Relaxed structures: Pb4SSeTe2

Films of Pb4SSeTe2 with (010) faces were cut to different thicknesses. Each has the bulk's composition, and bare surfaces. Indices refer to the conventional cell of the ordered crystal (Cm). The in-plane lattice was held at the bulk's, and all atoms relaxed.

Pb4SSeTe2 (Cm), relaxed in PBEsol (VASP):
{"group": "Cm", "cell": {"a": 14.621, "b": 4.398, "c": 7.583, "beta": 99.77}, "sites": [["Pb", "2a", 0.244, 0.5, 0.2775], ["Pb", "2a", 0.2602, 0, 0.7233], ["Pb", "2a", 0.496, 0, 0.5059], ["Pb", "2a", 0.4983, 0.5, 0.9904], ["S", "2a", 0.382, 0.5, 0.6282], ["Se", "2a", 0.1151, 0, 0.3729], ["Te", "2a", 0.1363, 0.5, 0.8779], ["Te", "2a", 0.3681, 0, 0.1239]]}

The (010) surface of Pb4SSeTe2 (Cm), 4.4 Å film, relaxed in PBEsol (VASP):
16
Lattice="7.5823 0.0003 0 -2.4801 14.4083 0 0 0 15.1992" pbc="T T F"
Te 6.32 1.936 6.168
Te -1.225 12.388 6.298
Pb 1.304 14.387 6.392
Pb 1.378 3.714 6.63
Pb 3.678 10.66 6.819
Se 3.821 5.57 6.868
Pb -1.178 7.266 7.056
S 1.28 8.917 7.167
S 2.52 1.713 8.032
Pb 0.062 0.062 8.143
Se 2.581 12.774 8.331
Pb 4.918 3.456 8.38
Pb 0.138 10.918 8.569
Pb 2.545 7.183 8.807
Te 0.015 5.184 8.901
Te 5.079 9.14 9.031

The (010) surface of Pb4SSeTe2 (Cm), 6.6 Å film, relaxed in PBEsol (VASP):
24
Lattice="7.5823 0.0003 0 -2.4801 14.4083 0 0 0 17.3984" pbc="T T F"
Te 6.186 1.708 6.421
Te -1.361 12.441 6.42
Pb -0.869 7.437 6.497
Pb 1.591 3.642 6.64
Se 3.666 5.305 6.63
Pb 3.804 10.951 6.661
Pb 3.791 0.179 6.754
S 1.19 8.859 6.78
Pb 0.032 0.048 8.699
S 2.461 1.816 8.699
Pb 4.935 3.593 8.699
Te -0.079 5.321 8.699
Pb 2.52 7.124 8.699
Te 5.062 8.94 8.699
Pb 0.124 10.721 8.699
Se 2.522 12.685 8.699
Pb 3.791 0.179 10.644
S 1.19 8.859 10.619
Pb 3.804 10.951 10.738
Pb 1.591 3.642 10.758
Se 3.666 5.305 10.769
Pb -0.869 7.437 10.901
Te 6.186 1.708 10.977
Te -1.361 12.441 10.978

The (010) surface of Pb4SSeTe2 (Cm), 8.8 Å film, relaxed in PBEsol (VASP):
32
Lattice="7.5823 0.0003 0 -2.4801 14.4083 0 0 0 19.5976" pbc="T T F"
Te 6.241 1.912 6.253
Te -1.193 12.399 6.292
Se 3.726 5.524 6.607
Pb -1.066 7.322 6.632
Pb 1.437 3.598 6.684
Pb 3.743 10.814 6.683
Pb 3.773 0.059 6.763
S 1.271 8.854 6.771
Pb 0.054 0.042 8.263
Pb 4.873 3.637 8.393
S 2.445 1.76 8.461
Pb 2.531 7.199 8.546
Pb 0.217 10.734 8.457
Se 2.627 12.658 8.549
Te -0.079 5.324 8.684
Te 5.116 9.025 8.71
Te 6.356 1.821 10.887
Te -1.319 12.528 10.913
Se 3.867 5.453 11.049
Pb 1.457 3.53 11.14
S 1.205 8.965 11.137
Pb 1.291 14.403 11.051
Pb 3.632 10.841 11.204
Pb -1.186 7.246 11.334
S 2.512 1.65 12.827
Pb 2.533 7.263 12.835
Pb 4.983 3.609 12.914
Pb 0.197 10.802 12.913
Pb 0.174 0.117 12.965
Se 2.486 12.728 12.991
Te 0.047 5.194 13.306
Te 5.001 9.116 13.344

The (010) surface of Pb4SSeTe2 (Cm), 11.0 Å film, relaxed in PBEsol (VASP):
40
Lattice="7.5823 0.0003 0 -2.4801 14.4083 0 0 0 21.7968" pbc="T T F"
Te 6.187 1.818 6.32
Te -1.273 12.398 6.361
Pb -0.898 7.404 6.552
Pb 3.745 10.99 6.641
Pb 1.601 3.562 6.667
Se 3.66 5.412 6.676
Pb 3.786 0.127 6.781
S 1.241 8.843 6.838
Pb 0.045 0.063 8.465
Pb 4.915 3.599 8.57
Te -0.046 5.257 8.628
Te 5.033 9.029 8.606
Pb 0.166 10.722 8.634
S 2.488 1.742 8.653
Pb 2.524 7.153 8.707
Se 2.54 12.712 8.679
Pb 3.802 0.14 10.898
Te 6.301 1.742 10.898
Pb 1.546 3.567 10.898
Se 3.736 5.311 10.898
Pb -1.04 7.341 10.898
S 1.104 8.885 10.898
Pb 3.756 10.96 10.898
Te -1.343 12.541 10.898
S 2.488 1.742 13.144
Pb 2.524 7.153 13.09
Se 2.54 12.712 13.118
Pb 4.915 3.599 13.227
Te -0.046 5.257 13.169
Te 5.033 9.029 13.19
Pb 0.166 10.722 13.163
Pb 0.045 0.063 13.332
Pb 3.786 0.127 15.016
S 1.241 8.843 14.958
Pb 1.601 3.562 15.13
Se 3.66 5.412 15.121
Pb -0.898 7.404 15.245
Pb 3.745 10.99 15.156
Te -1.273 12.398 15.436
Te 6.187 1.818 15.477
